Relaxed structures: In4Ga3As7

One point defect at a time was put into In4Ga3As7: As vacancy (site 4 of 7); In vacancy (site 2 of 4); In vacancy (site 3 of 4). The perfect cell has 42 atoms. Its lattice was held, and the atoms relaxed.

In4Ga3As7 (Cm), relaxed in PBEsol:
{"group": "Cm", "cell": {"a": 7.237, "b": 4.178, "c": 24.036, "beta": 95.76}, "sites": [["As", "2a", 0.072, 0.5, 0.7159], ["As", "2a", 0.1444, 0, 0.4332], ["As", "2a", 0.2111, 0.5, 0.1334], ["As", "2a", 0.2888, 0, 0.8662], ["As", "2a", 0.3554, 0.5, 0.5665], ["As", "2a", 0.4276, 0, 0.2829], ["As", "2a", 0.5, 0.5, 0], ["Ga", "2a", 0.1771, 0.5, 0.0311], ["Ga", "2a", 0.3214, 0.5, 0.4641], ["Ga", "2a", 0.4658, 0.5, 0.8973], ["In", "2a", 0.0355, 0.5, 0.6065], ["In", "2a", 0.1078, 0, 0.3232], ["In", "2a", 0.2521, 0, 0.7562], ["In", "2a", 0.3911, 0, 0.1734]]}

A neutral As vacancy (site 4 of 7) in In4Ga3As7 (Cm), 42-atom cell, relaxed in PBEsol:
41
Lattice="-6.2674 -3.6185 0 6.2674 -3.6185 0 2.0891 1.2062 23.9146" pbc="T T T"
Ga 0.001 0.001 2.438
Ga -2.093 -3.618 2.459
Ga 2.088 -3.622 2.459
As -4.182 -2.415 3.24
As -0.002 -2.41 3.223
As 4.179 -2.415 3.223
In -4.181 -2.414 5.91
In 0 -2.409 5.884
In 4.181 -2.414 5.884
As -0.009 -4.818 6.886
As -2.083 -1.203 6.885
As 2.091 -1.217 6.886
In -0.008 -4.819 9.536
In -2.081 -1.202 9.534
In 2.09 -1.216 9.536
As 2.09 -3.651 10.545
As -2.117 -3.602 10.545
As 0.027 0.016 10.544
Ga -2.075 -3.621 13.01
Ga 2.094 -3.604 13.01
Ga -0.012 -0.007 13.009
As 0.005 -2.411 13.694
As 4.181 -2.409 13.694
In -4.178 -2.412 15.128
In 0.001 -2.412 16.34
In 4.178 -2.412 16.34
As 0.229 -4.957 16.976
As -2.317 -1.338 16.977
As 2.089 -0.941 16.976
In 0.064 -4.861 19.617
In -2.153 -1.243 19.618
In 2.089 -1.132 19.617
As -2.044 -3.645 20.628
As 2.088 -3.566 20.628
As -0.045 -0.026 20.627
Ga -2.079 -3.626 23.102
Ga 2.088 -3.606 23.102
Ga -0.013 -0.007 23.1
As -4.18 -2.413 23.859
As -0.002 -2.412 23.893
As 4.177 -2.415 23.893

A neutral In vacancy (site 2 of 4) in In4Ga3As7 (Cm), 42-atom cell, spin-polarized, relaxed in PBEsol:
41
Lattice="-6.2674 -3.6185 0 6.2674 -3.6185 0 2.0891 1.2062 23.9146" pbc="T T T"
Ga -2.09 -3.619 2.418
Ga 2.088 -3.619 2.418
Ga 0 0 2.402
As -4.181 -2.414 3.19
As -0.001 -2.411 3.186
As 4.179 -2.414 3.186
In -4.179 -2.413 5.845
In 0 -2.41 5.838
In 4.18 -2.413 5.838
As -0.002 -4.822 6.841
As -2.088 -1.205 6.841
As 2.09 -1.21 6.841
In -0.001 -4.823 9.49
In -2.086 -1.205 9.491
In 2.09 -1.208 9.49
As -2.097 -3.614 10.483
As 2.089 -3.628 10.483
As 0.01 0.006 10.483
Ga 2.089 -3.668 12.985
Ga -2.132 -3.594 12.985
Ga 0.043 0.025 12.986
As 0 -2.413 13.655
As 4.178 -2.412 13.655
As -4.178 -2.412 13.863
In 0 -2.408 16.355
In 4.182 -2.415 16.355
As 0.385 -5.043 16.962
As -2.479 -1.431 16.958
As 2.092 -0.763 16.962
In 0.021 -4.836 19.574
In -2.109 -1.218 19.572
In 2.089 -1.182 19.574
As -2.074 -3.626 20.615
As 2.09 -3.601 20.615
As -0.015 -0.009 20.614
Ga -2.08 -3.624 23.073
Ga 2.089 -3.607 23.073
Ga -0.01 -0.006 23.072
As -4.178 -2.412 23.835
As -0.001 -2.413 23.86
As 4.178 -2.413 23.86

A neutral In vacancy (site 3 of 4) in In4Ga3As7 (Cm), 42-atom cell, spin-polarized, relaxed in PBEsol:
41
Lattice="-6.2674 -3.6185 0 6.2674 -3.6185 0 2.0891 1.2062 23.9146" pbc="T T T"
As -2.088 -3.623 0.039
As 2.086 -3.615 0.039
As 0.001 0.001 0.039
Ga -2.09 -3.62 2.527
Ga 2.088 -3.619 2.527
Ga -0.003 -0.002 2.527
As -4.173 -2.409 3.285
As -0.009 -2.41 3.288
As 4.176 -2.421 3.288
In 4.174 -2.54 5.963
In -4.075 -2.353 5.961
In -0.112 -2.352 5.963
As -0.005 -4.827 6.855
As 2.085 -1.209 6.855
As -2.095 -1.209 7.244
In 0.001 -4.826 9.553
In 2.089 -1.205 9.553
As 2.442 -3.821 10.2
As -2.088 -3.212 10.2
As -0.354 -0.205 10.199
Ga -2.086 -3.587 12.639
Ga 2.118 -3.632 12.639
Ga -0.021 -0.012 12.638
As -4.194 -2.421 13.454
As 0.021 -2.421 13.453
As 4.182 -2.389 13.453
In -4.189 -2.418 16.086
In 0.014 -2.419 16.085
In 4.18 -2.396 16.085
As 0.001 -4.824 17.111
As -2.087 -1.205 17.074
As 2.09 -1.205 17.111
In 0.002 -4.825 19.74
In -2.086 -1.204 19.711
In 2.09 -1.205 19.74
As -2.088 -3.612 20.717
As 2.096 -3.621 20.717
As -0.004 -0.002 20.723
Ga -2.089 -3.615 23.189
Ga 2.092 -3.62 23.189
Ga -0.003 -0.001 23.196
